Relaxed structures: Ca2LaS3

In Ca2LaS3, every Ca atom was replaced by Li, Zn or Pb. Each began in the structure of Ca2LaS3, and the atoms and the lattice relaxed within its symmetry.

Ca2LaS3 (P-3m1), relaxed in MS-PBEl (VASP):
{"group": "P-3m1", "cell": {"a": 4.084, "c": 10.158}, "sites": [["Ca", "2d", "1/3", "2/3", 0.3377], ["La", "1a", 0, 0, 0], ["S", "1b", 0, 0, 0.5], ["S", "2d", "1/3", "2/3", 0.825]]}

Ca2LaS3 (P-3m1), relaxed in BLYP (SIESTA):
{"group": "P-3m1", "cell": {"a": 4.136, "c": 10.27}, "sites": [["Ca", "2d", "1/3", "2/3", 0.3391], ["La", "1a", 0, 0, 0], ["S", "1b", 0, 0, 0.5], ["S", "2d", "1/3", "2/3", 0.8218]]}

Li2LaS3 (P-3m1), unstable to distortion according to a learned potential, relaxed in PBEsol (our DFT code):
{"group": "P-3m1", "cell": {"a": 4.147, "c": 7.979}, "sites": [["La", "1a", 0, 0, 0], ["Li", "2d", "1/3", "2/3", 0.3887], ["S", "1b", 0, 0, 0.5], ["S", "2d", "1/3", "2/3", 0.8115]]}

Li2LaS3 (P-3m1), unstable to distortion according to a learned potential, relaxed in LDA (VASP):
{"group": "P-3m1", "cell": {"a": 4.111, "c": 7.853}, "sites": [["La", "1a", 0, 0, 0], ["Li", "2d", "1/3", "2/3", 0.3888], ["S", "1b", 0, 0, 0.5], ["S", "2d", "1/3", "2/3", 0.809]]}

Li2LaS3 (P-3m1), unstable to distortion according to a learned potential, relaxed in r2SCAN+SOC (our DFT code):
{"group": "P-3m1", "cell": {"a": 4.177, "c": 8.339}, "sites": [["La", "1a", 0, 0, 0], ["Li", "2d", "1/3", "2/3", 0.3904], ["S", "1b", 0, 0, 0.5], ["S", "2d", "1/3", "2/3", 0.8152]]}

Li2LaS3 (P-3m1), unstable to distortion according to a learned potential, relaxed in HSE06 (our DFT code):
{"group": "P-3m1", "cell": {"a": 4.163, "c": 8.266}, "sites": [["La", "1a", 0, 0, 0], ["Li", "2d", "1/3", "2/3", 0.3894], ["S", "1b", 0, 0, 0.5], ["S", "2d", "1/3", "2/3", 0.8138]]}

Zn2LaS3 (P-3m1), unstable to distortion according to a learned potential, relaxed in PBEsol (our DFT code):
{"group": "P-3m1", "cell": {"a": 3.69, "c": 9.502}, "sites": [["La", "1a", 0, 0, 0], ["S", "1b", 0, 0, 0.5], ["S", "2d", "1/3", "2/3", 0.7941], ["Zn", "2d", "1/3", "2/3", 0.3512]]}

Zn2LaS3 (P-3m1), unstable to distortion according to a learned potential, relaxed in LDA (VASP):
{"group": "P-3m1", "cell": {"a": 3.655, "c": 9.446}, "sites": [["La", "1a", 0, 0, 0], ["S", "1b", 0, 0, 0.5], ["S", "2d", "1/3", "2/3", 0.7931], ["Zn", "2d", "1/3", "2/3", 0.351]]}

Zn2LaS3 (P-3m1), unstable to distortion according to a learned potential, relaxed in r2SCAN+SOC (our DFT code):
{"group": "P-3m1", "cell": {"a": 3.731, "c": 9.625}, "sites": [["La", "1a", 0, 0, 0], ["S", "1b", 0, 0, 0.5], ["S", "2d", "1/3", "2/3", 0.7941], ["Zn", "2d", "1/3", "2/3", 0.3519]]}

Zn2LaS3 (P-3m1), unstable to distortion according to a learned potential, relaxed in HSE06 (our DFT code):
{"group": "P-3m1", "cell": {"a": 3.733, "c": 9.618}, "sites": [["La", "1a", 0, 0, 0], ["S", "1b", 0, 0, 0.5], ["S", "2d", "1/3", "2/3", 0.7951], ["Zn", "2d", "1/3", "2/3", 0.3508]]}

Pb2LaS3 (P-3m1), relaxed in PBEsol (our DFT code):
{"group": "P-3m1", "cell": {"a": 4.347, "c": 9.603}, "sites": [["La", "1a", 0, 0, 0], ["Pb", "2d", "1/3", "2/3", 0.3404], ["S", "1b", 0, 0, 0.5], ["S", "2d", "1/3", "2/3", 0.8469]]}

Pb2LaS3 (P-3m1), relaxed in LDA (VASP):
{"group": "P-3m1", "cell": {"a": 4.309, "c": 9.499}, "sites": [["La", "1a", 0, 0, 0], ["Pb", "2d", "1/3", "2/3", 0.3381], ["S", "1b", 0, 0, 0.5], ["S", "2d", "1/3", "2/3", 0.8439]]}

Pb2LaS3 (P-3m1), relaxed in MS-PBEl (VASP):
{"group": "P-3m1", "cell": {"a": 4.378, "c": 10.223}, "sites": [["La", "1a", 0, 0, 0], ["Pb", "2d", "1/3", "2/3", 0.3533], ["S", "1b", 0, 0, 0.5], ["S", "2d", "1/3", "2/3", 0.8548]]}
